Relaxed structures: MgAg

Films of MgAg with (11-20) faces were cut to different thicknesses. Each has the bulk's composition, and bare surfaces. Indices refer to the conventional cell of the ordered crystal (R-3m). On the cubic axes of the simpler crystal in which Mg and Ag aren't told apart, (11-20) is of the type {110}. The in-plane lattice was held at the bulk's, and all atoms relaxed.

The (11-20) surface of MgAg (R-3m), 4.5 Å film, relaxed in LDA (VASP):
6
Lattice="4.8308 0 0 -1.8403 4.8254 0 0 0 15.9812" pbc="T T F"
Mg 2.415 0 6.433
Ag -0.92 2.413 6.646
Ag 0 0 7.991
Mg 1.495 2.413 7.991
Ag -0.92 2.413 9.335
Mg 2.415 0 9.548

The (11-20) surface of MgAg (R-3m), 6.0 Å film, relaxed in LDA (VASP):
8
Lattice="4.8308 0 0 -1.8403 4.8254 0 0 0 17.4718" pbc="T T F"
Mg 2.415 0 6.342
Ag -0.92 2.413 6.836
Ag 0 0 7.781
Mg 1.495 2.413 7.986
Mg 2.415 0 9.486
Ag -0.92 2.413 9.691
Ag 0 0 10.636
Mg 1.495 2.413 11.13

The (11-20) surface of MgAg (R-3m), 7.5 Å film, relaxed in LDA (VASP):
10
Lattice="4.8308 0 0 -1.8403 4.8254 0 0 0 18.9624" pbc="T T F"
Mg 2.415 0 6.319
Ag -0.92 2.413 6.719
Ag 0 0 7.924
Mg 1.495 2.413 7.903
Mg 2.415 0 9.481
Ag -0.92 2.413 9.481
Ag 0 0 11.038
Mg 1.495 2.413 11.06
Ag -0.92 2.413 12.243
Mg 2.415 0 12.643

The (11-20) surface of MgAg (R-3m), 8.9 Å film, relaxed in LDA (VASP):
12
Lattice="4.8308 0 0 -1.8403 4.8254 0 0 0 20.4531" pbc="T T F"
Mg 2.415 0 6.381
Ag -0.92 2.413 6.828
Ag 0 0 7.897
Mg 1.495 2.413 7.95
Mg 2.415 0 9.417
Ag -0.92 2.413 9.642
Ag 0 0 10.811
Mg 1.495 2.413 11.036
Mg 2.415 0 12.503
Ag -0.92 2.413 12.556
Ag 0 0 13.625
Mg 1.495 2.413 14.072
